Relaxed structures: Sb2SeTe2

Biaxial strain was applied to Sb2SeTe2 in the (11-20) plane. Positive strain is tensile. The atoms and the rest of the lattice relaxed, so that the only stress is the imposed one.

Sb2SeTe2 (R-3m), relaxed in r2SCAN+D3(BJ) (VASP):
{"group": "R-3m", "cell": {"a": 4.196, "c": 30.31}, "sites": [["Sb", "6c", 0, 0, 0.392], ["Se", "3a", 0, 0, 0], ["Te", "6c", 0, 0, 0.2175]]}

Sb2SeTe2 (R-3m), relaxed in SCAN+rVV10 (VASP):
{"group": "R-3m", "cell": {"a": 4.205, "c": 30.11}, "sites": [["Sb", "6c", 0, 0, 0.3926], ["Se", "3a", 0, 0, 0], ["Te", "6c", 0, 0, 0.2163]]}

Sb2SeTe2 (R-3m), relaxed in vdW-DF-cx (SIESTA):
{"group": "R-3m", "cell": {"a": 4.243, "c": 29.806}, "sites": [["Sb", "6c", 0, 0, 0.3937], ["Se", "3a", 0, 0, 0], ["Te", "6c", 0, 0, 0.214]]}

Sb2SeTe2 (R-3m), -1% biaxial strain in the (11-20) plane, relaxed in r2SCAN+D3(BJ) (VASP):
{"group": "C2/m", "cell": {"a": 7.195, "b": 4.216, "c": 10.286, "beta": 103.48}, "sites": [["Sb", "4i", 0.1065, 0.5, 0.8228], ["Se", "2a", 0, 0, 0], ["Te", "4i", 0.214, 0, 0.6495]]}

Sb2SeTe2 (R-3m), -1% biaxial strain in the (11-20) plane, relaxed in rev-vdW-DF2 (Quantum ESPRESSO):
{"group": "C2/m", "cell": {"a": 7.262, "b": 4.258, "c": 10.137, "beta": 103.82}, "sites": [["Sb", "4i", 0.1055, 0.5, 0.8187], ["Se", "2a", 0, 0, 0], ["Te", "4i", 0.2116, 0, 0.641]]}

Sb2SeTe2 (R-3m), -1% biaxial strain in the (11-20) plane, relaxed in SCAN+rVV10 (VASP):
{"group": "C2/m", "cell": {"a": 7.212, "b": 4.228, "c": 10.217, "beta": 103.61}, "sites": [["Sb", "4i", 0.1058, 0.5, 0.8208], ["Se", "2a", 0, 0, 0], ["Te", "4i", 0.2128, 0, 0.6455]]}

Sb2SeTe2 (R-3m), -1% biaxial strain in the (11-20) plane, relaxed in vdW-DF-cx (SIESTA):
{"group": "C2/m", "cell": {"a": 7.275, "b": 4.266, "c": 10.13, "beta": 103.85}, "sites": [["Sb", "4i", 0.1054, 0.5, 0.8179], ["Se", "2a", 0, 0, 0], ["Te", "4i", 0.2111, 0, 0.6392]]}

Sb2SeTe2 (R-3m), -2% biaxial strain in the (11-20) plane, relaxed in r2SCAN+D3(BJ) (VASP):
{"group": "C2/m", "cell": {"a": 7.122, "b": 4.24, "c": 10.182, "beta": 103.48}, "sites": [["Sb", "4i", 0.105, 0.5, 0.8217], ["Se", "2a", 0, 0, 0], ["Te", "4i", 0.2107, 0, 0.6467]]}

Sb2SeTe2 (R-3m), -2% biaxial strain in the (11-20) plane, relaxed in rev-vdW-DF2 (Quantum ESPRESSO):
{"group": "C2/m", "cell": {"a": 7.189, "b": 4.284, "c": 10.034, "beta": 103.82}, "sites": [["Sb", "4i", 0.1045, 0.5, 0.8179], ["Se", "2a", 0, 0, 0], ["Te", "4i", 0.2088, 0, 0.6385]]}

Sb2SeTe2 (R-3m), -2% biaxial strain in the (11-20) plane, relaxed in SCAN+rVV10 (VASP):
{"group": "C2/m", "cell": {"a": 7.139, "b": 4.25, "c": 10.114, "beta": 103.61}, "sites": [["Sb", "4i", 0.1043, 0.5, 0.8195], ["Se", "2a", 0, 0, 0], ["Te", "4i", 0.2093, 0, 0.6424]]}

Sb2SeTe2 (R-3m), -2% biaxial strain in the (11-20) plane, relaxed in vdW-DF-cx (SIESTA):
{"group": "C2/m", "cell": {"a": 7.201, "b": 4.295, "c": 10.027, "beta": 103.85}, "sites": [["Sb", "4i", 0.1046, 0.5, 0.8174], ["Se", "2a", 0, 0, 0], ["Te", "4i", 0.2083, 0, 0.6373]]}

Sb2SeTe2 (R-3m), -3% biaxial strain in the (11-20) plane, relaxed in r2SCAN+D3(BJ) (VASP):
{"group": "C2/m", "cell": {"a": 7.05, "b": 4.265, "c": 10.078, "beta": 103.48}, "sites": [["Sb", "4i", 0.1039, 0.5, 0.8208], ["Se", "2a", 0, 0, 0], ["Te", "4i", 0.2076, 0, 0.6442]]}

Sb2SeTe2 (R-3m), -3% biaxial strain in the (11-20) plane, relaxed in rev-vdW-DF2 (Quantum ESPRESSO):
{"group": "C2/m", "cell": {"a": 7.115, "b": 4.311, "c": 9.932, "beta": 103.82}, "sites": [["Sb", "4i", 0.104, 0.5, 0.8172], ["Se", "2a", 0, 0, 0], ["Te", "4i", 0.2064, 0, 0.6364]]}

Sb2SeTe2 (R-3m), -3% biaxial strain in the (11-20) plane, relaxed in SCAN+rVV10 (VASP):
{"group": "C2/m", "cell": {"a": 7.066, "b": 4.275, "c": 10.01, "beta": 103.61}, "sites": [["Sb", "4i", 0.1033, 0.5, 0.8184], ["Se", "2a", 0, 0, 0], ["Te", "4i", 0.2063, 0, 0.6394]]}

Sb2SeTe2 (R-3m), -3% biaxial strain in the (11-20) plane, relaxed in vdW-DF-cx (SIESTA):
{"group": "C2/m", "cell": {"a": 7.128, "b": 4.325, "c": 9.925, "beta": 103.85}, "sites": [["Sb", "4i", 0.1041, 0.5, 0.8168], ["Se", "2a", 0, 0, 0], ["Te", "4i", 0.2062, 0, 0.6355]]}

Sb2SeTe2 (R-3m), -3% biaxial strain in the (11-20) plane, other dimensions held, relaxed in r2SCAN+D3(BJ) (VASP):
{"group": "C2/m", "cell": {"a": 7.05, "b": 4.196, "c": 10.078, "beta": 103.48}, "sites": [["Sb", "4i", 0.1047, 0.5, 0.82], ["Se", "2a", 0, 0, 0], ["Te", "4i", 0.2095, 0, 0.6424]]}

Sb2SeTe2 (R-3m), -3% biaxial strain in the (11-20) plane, other dimensions held, relaxed in rev-vdW-DF2 (Quantum ESPRESSO):
{"group": "C2/m", "cell": {"a": 7.115, "b": 4.235, "c": 9.932, "beta": 103.82}, "sites": [["Sb", "4i", 0.1045, 0.5, 0.8167], ["Se", "2a", 0, 0, 0], ["Te", "4i", 0.2081, 0, 0.6347]]}

Sb2SeTe2 (R-3m), -3% biaxial strain in the (11-20) plane, other dimensions held, relaxed in SCAN+rVV10 (VASP):
{"group": "C2/m", "cell": {"a": 7.066, "b": 4.206, "c": 10.01, "beta": 103.61}, "sites": [["Sb", "4i", 0.1039, 0.5, 0.8176], ["Se", "2a", 0, 0, 0], ["Te", "4i", 0.208, 0, 0.6375]]}

Sb2SeTe2 (R-3m), -3% biaxial strain in the (11-20) plane, other dimensions held, relaxed in vdW-DF-cx (SIESTA):
{"group": "C2/m", "cell": {"a": 7.128, "b": 4.242, "c": 9.925, "beta": 103.85}, "sites": [["Sb", "4i", 0.1046, 0.5, 0.8162], ["Se", "2a", 0, 0, 0], ["Te", "4i", 0.2082, 0, 0.6336]]}
